Ca6SiCO2 (Fm-3m)

This crystal was modelled from Ba3SiO (Pm-3m) by replacing Ba by Ca, then replacing 50% of the Si by C in an ordered pattern.

Structure relaxed by PBE in the program Quantum ESPRESSO. Also run on that structure: the hybrid HSEsol (VASP). Relaxed separately: the machine-learned potential MACE-MPA-0.

Computing times, on virtual CPUs of a shared server
Method | k-points | One run
PBE (Quantum ESPRESSO) | 5×5×5 | 7.6 min on 2 CPUs
MS2 (GPAW) | 5×5×5 | not given
HSEsol (VASP) | 3×3×3 | not given
MACE-MPA-0 | n/a | under 1 s on 1 CPU
One run is the wall time to compute the 10-atom cell from scratch, at fixed geometry with those k-points, plus any analysis of its bands, orbitals and charges, which differs between methods.

A machine-learned potential finds that this structure, once disturbed, distorts and gains at least 151 meV per atom. The formation energy's elemental references include diamond-cubic C.

The crystal is cubic (Fm-3m). Its primitive cell in JSON:
{"lattice_angstrom": [[4.6291, 0.0, 4.6291], [0.0, 4.6291, 4.6291], [-4.6291, 0.0, 4.6291]], "species": ["O", "O", "C", "Si", "Ca", "Ca", "Ca", "Ca", "Ca", "Ca"], "fractional": [[0.25, 0.5, 0.75], [0.75, 0.5, 0.25], [0.0, 0.0, 0.0], [0.5, 0.0, 0.5], [0.0, 0.5, 0.0], [0.5, 0.5, 0.5], [0.5, 0.0, 0.0], [0.0, 0.0, 0.5], [0.0, 0.5, 0.5], [0.5, 0.5, 0.0]]}

Method | Band gap (eV) | Formation energy (eV/atom) | Volume per atom (Å³) | Bulk modulus (GPa)
PBE | 0.07 | −1.056 | 19.84 | 62
HSEsol | 0.59 | n/a | n/a | n/a
MACE-MPA-0 | n/a | −1.121 | 20.47 | 62

The PBE gap is so narrow that the bands may be crossed or inverted.

At 0 K, PBE finds it unstable, with imaginary vibration at the zone centre (down to 214i cm⁻¹).